Relaxed structures: W2Sn2S5Se3

In W2Sn2S5Se3, every W atom was replaced by Nb or Mo. Each began in the structure of W2Sn2S5Se3, and the atoms and the lattice relaxed within its symmetry.

W2Sn2S5Se3 (Cm), unstable to distortion according to a learned potential, relaxed in LDA (SIESTA):
{"group": "Cm", "cell": {"a": 23.28, "b": 3.448, "c": 6.648, "beta": 105.64}, "sites": [["S", "2a", 0.0021, 0.5, 0.5133], ["S", "2a", 0.1273, 0, 0.7577], ["S", "2a", 0.2452, 0, 0.1808], ["S", "2a", 0.2508, 0.5, 0.7533], ["S", "2a", 0.3715, 0.5, 0.1796], ["Se", "2a", 0.1322, 0.5, 0.3219], ["Se", "2a", 0.3802, 0, 0.7377], ["Se", "2a", 0.4944, 0.5, 0.0623], ["Sn", "2a", 0.067, 0.5, 0.9097], ["Sn", "2a", 0.3055, 0.5, 0.4511], ["W", "2a", 0.0619, 0, 0.4179], ["W", "2a", 0.3119, 0, 0.9647]]}

Nb2Sn2S5Se3 (Cm), unstable to distortion according to a learned potential, relaxed in LDA (SIESTA):
{"group": "Cm", "cell": {"a": 23.467, "b": 3.548, "c": 6.598, "beta": 105.34}, "sites": [["Nb", "2a", 0.07, 0, 0.4338], ["Nb", "2a", 0.3024, 0, 0.9579], ["S", "2a", 0.0031, 0.5, 0.5015], ["S", "2a", 0.126, 0, 0.7868], ["S", "2a", 0.2478, 0.5, 0.7332], ["S", "2a", 0.2487, 0, 0.2156], ["S", "2a", 0.3693, 0.5, 0.1616], ["Se", "2a", 0.1338, 0.5, 0.3115], ["Se", "2a", 0.3816, 0, 0.7315], ["Se", "2a", 0.493, 0.5, 0.0539], ["Sn", "2a", 0.0573, 0.5, 0.9016], ["Sn", "2a", 0.3167, 0.5, 0.4613]]}

Mo2Sn2S5Se3 (Cm), unstable to distortion according to a learned potential, relaxed in LDA (SIESTA):
{"group": "Cm", "cell": {"a": 23.204, "b": 3.44, "c": 6.606, "beta": 105.36}, "sites": [["Mo", "2a", 0.1851, 0.5, 0.0331], ["Mo", "2a", 0.4416, 0.5, 0.5879], ["S", "2a", 0.127, 0, 0.8142], ["S", "2a", 0.2482, 0, 0.2434], ["S", "2a", 0.2556, 0.5, 0.8147], ["S", "2a", 0.3717, 0.5, 0.2425], ["S", "2a", 0.4993, 0, 0.4824], ["Se", "2a", 0.0059, 0, 0.9442], ["Se", "2a", 0.1195, 0.5, 0.2655], ["Se", "2a", 0.3691, 0, 0.678], ["Sn", "2a", 0.1973, 0, 0.5527], ["Sn", "2a", 0.4297, 0, 0.0914]]}
